Computed properties of PdAlO2 (P63/mmc)

PdAlO2 was built from PdGaO2 (P63/mmc) by replacing Ga by Al.

Method
Structure relaxed by r2SCAN in our DFT code. Relaxed separately: PBEsol (our DFT code) and the machine-learned potential SevenNet-l3i5.

Computing times, on virtual CPUs of a shared AMD EPYC server
Method | k-points | One run
r2SCAN (our DFT code) | 14×14×3 | 22 s on 1 CPU
PBEsol (our DFT code) | 14×14×3 | 24 s on 1 CPU
MS2 (GPAW) | 14×14×3 | not given
HSE06 (our DFT code) | 11×11×3 | 22 s on 4 CPUs
SevenNet-l3i5 | n/a | under 1 s on 1 CPU
PBEsol+DMFT (w2dynamics) | 18×18×4 | not given
One run is the wall time to compute the 8-atom cell from scratch, at fixed geometry with those k-points, plus any analysis of its bands, orbitals and charges, which differs between methods. DMFT's k-points and times are for primitive cells, which can have fewer atoms, and one run covers its bands and all the iterations of its loop.

The resistivity is only the part that phonons cause in a perfect, ordered crystal, by the Boltzmann equation with harmonic phonons and no thermal expansion. In tests, half of 74 compounds measured 1.1 to 2 times r2SCAN's value, or 1.2 to 2.1 times PBEsol's, in part from their defects. A quarter measured more, carbides often several times as much, and a few about a third less than was computed. Oxides are less sure: in IrO₂, both functionals give only about a quarter of a clean crystal's value. The mean over directions is the inverse of the mean conductivity, and is near a polycrystal's value.

Structure
data_PdAlO2
_symmetry_space_group_name_H-M 'P63/mmc'
_symmetry_Int_Tables_number 194
_cell_length_a 2.83
_cell_length_b 2.83
_cell_length_c 11.952
_cell_angle_alpha 90
_cell_angle_beta 90
_cell_angle_gamma 120
loop_
_atom_site_label
_atom_site_fract_x
_atom_site_fract_y
_atom_site_fract_z
O1 0.3333 0.6667 0.0803
Al1 0 0 0
Pd1 0.3333 0.6667 0.25

Properties
Property | Method and value
Formation energy (eV/atom) | r2SCAN gives −2.229, PBEsol gives −2.055, SevenNet-l3i5 gives −1.937
Volume per atom (Å³) | r2SCAN gives 10.36, PBEsol gives 10.31, SevenNet-l3i5 gives 10.79
Resistivity from phonons at 300 K (mean over directions), in μΩ cm | r2SCAN gives 4.01, PBEsol gives 3.45
Bulk modulus (GPa) | PBEsol gives 204, SevenNet-l3i5 gives 143

It has no band gap in r2SCAN, and the states at the Fermi level are mainly Pd d. It has none in HSE06 either. Dynamical mean-field theory (PBEsol+DMFT in w2dynamics; U = 5.2 eV and J = 0.7 eV on Pd d; a static U of 8 eV on O p) describes the paramagnet at 600 K. Such results depend on U and J, and some true Mott insulators stay metals. The paramagnet is a Fermi liquid. It has a mass enhancement of 1.2 and no large unscreened d moment.

Stability
At 0 K, r2SCAN finds no imaginary vibration in a supercell of 400 atoms.